Relaxed structures: PdIn

In PdIn, one Pd atom in 16 was replaced by Al or Bi. All runs used one cell of 32 atoms, in which the atoms and the lattice relaxed.

PdIn (Pm-3m), relaxed in HSE03:
{"group": "Pm-3m", "cell": {"a": 3.274}, "sites": [["In", "1b", 0.5, 0.5, 0.5], ["Pd", "1a", 0, 0, 0]]}

Al substituting for Pd in PdIn (Pm-3m), 1 in 16, relaxed in r2SCAN:
{"group": "Fm-3m", "cell": {"a": 13.111}, "sites": [["Al", "4a", 0, 0, 0], ["In", "32f", 0.1236, 0.1236, 0.3764], ["In", "32f", 0.1285, 0.1285, 0.1285], ["Pd", "4b", 0, 0, 0.5], ["Pd", "8c", 0.25, 0.25, 0.25], ["Pd", "24d", 0, 0.25, 0.25], ["Pd", "24e", 0, 0, 0.243]]}

Al substituting for Pd in PdIn (Pm-3m), 1 in 16, relaxed in PBEsol:
{"group": "Fm-3m", "cell": {"a": 13.04}, "sites": [["Al", "4a", 0, 0, 0], ["In", "32f", 0.1237, 0.1237, 0.3763], ["In", "32f", 0.1284, 0.1284, 0.1284], ["Pd", "4b", 0, 0, 0.5], ["Pd", "8c", 0.25, 0.25, 0.25], ["Pd", "24d", 0, 0.25, 0.25], ["Pd", "24e", 0, 0, 0.244]]}

Al substituting for Pd in PdIn (Pm-3m), 1 in 16, relaxed in r2SCAN+SOC:
{"group": "Fm-3m", "cell": {"a": 13.107}, "sites": [["Al", "4a", 0, 0, 0], ["In", "32f", 0.1236, 0.1236, 0.3764], ["In", "32f", 0.1285, 0.1285, 0.1285], ["Pd", "4b", 0, 0, 0.5], ["Pd", "8c", 0.25, 0.25, 0.25], ["Pd", "24d", 0, 0.25, 0.25], ["Pd", "24e", 0, 0, 0.243]]}

Al substituting for Pd in PdIn (Pm-3m), 1 in 16, relaxed in HSE06:
{"group": "Fm-3m", "cell": {"a": 13.121}, "sites": [["Al", "4a", 0, 0, 0], ["In", "32f", 0.1236, 0.1236, 0.3764], ["In", "32f", 0.1286, 0.1286, 0.1286], ["Pd", "4b", 0, 0, 0.5], ["Pd", "8c", 0.25, 0.25, 0.25], ["Pd", "24d", 0, 0.25, 0.25], ["Pd", "24e", 0, 0, 0.2434]]}

Bi substituting for Pd in PdIn (Pm-3m), 1 in 16, relaxed in r2SCAN:
{"group": "Fm-3m", "cell": {"a": 13.239}, "sites": [["Bi", "4a", 0, 0, 0], ["In", "32f", 0.1227, 0.1227, 0.3773], ["In", "32f", 0.1327, 0.1327, 0.1327], ["Pd", "4b", 0, 0, 0.5], ["Pd", "8c", 0.25, 0.25, 0.25], ["Pd", "24d", 0, 0.25, 0.25], ["Pd", "24e", 0, 0, 0.2478]]}

Bi substituting for Pd in PdIn (Pm-3m), 1 in 16, relaxed in PBEsol:
{"group": "Fm-3m", "cell": {"a": 13.156}, "sites": [["Bi", "4a", 0, 0, 0], ["In", "32f", 0.1228, 0.1228, 0.3772], ["In", "32f", 0.1326, 0.1326, 0.1326], ["Pd", "4b", 0, 0, 0.5], ["Pd", "8c", 0.25, 0.25, 0.25], ["Pd", "24d", 0, 0.25, 0.25], ["Pd", "24e", 0, 0, 0.2471]]}

Bi substituting for Pd in PdIn (Pm-3m), 1 in 16, relaxed in r2SCAN+SOC:
{"group": "Fm-3m", "cell": {"a": 13.236}, "sites": [["Bi", "4a", 0, 0, 0], ["In", "32f", 0.1228, 0.1228, 0.3772], ["In", "32f", 0.1327, 0.1327, 0.1327], ["Pd", "4b", 0, 0, 0.5], ["Pd", "8c", 0.25, 0.25, 0.25], ["Pd", "24d", 0, 0.25, 0.25], ["Pd", "24e", 0, 0, 0.2488]]}

Bi substituting for Pd in PdIn (Pm-3m), 1 in 16, relaxed in HSE06:
{"group": "Fm-3m", "cell": {"a": 13.238}, "sites": [["Bi", "4a", 0, 0, 0], ["In", "32f", 0.1226, 0.1226, 0.3774], ["In", "32f", 0.1328, 0.1328, 0.1328], ["Pd", "4b", 0, 0, 0.5], ["Pd", "8c", 0.25, 0.25, 0.25], ["Pd", "24d", 0, 0.25, 0.25], ["Pd", "24e", 0, 0, 0.2468]]}

Bi substituting for Pd in PdIn (Pm-3m), 1 in 16, relaxed in HSE03:
{"group": "Fm-3m", "cell": {"a": 13.259}, "sites": [["Bi", "4a", 0, 0, 0], ["In", "32f", 0.1226, 0.1226, 0.3774], ["In", "32f", 0.1328, 0.1328, 0.1328], ["Pd", "4b", 0, 0, 0.5], ["Pd", "8c", 0.25, 0.25, 0.25], ["Pd", "24d", 0, 0.25, 0.25], ["Pd", "24e", 0, 0, 0.247]]}
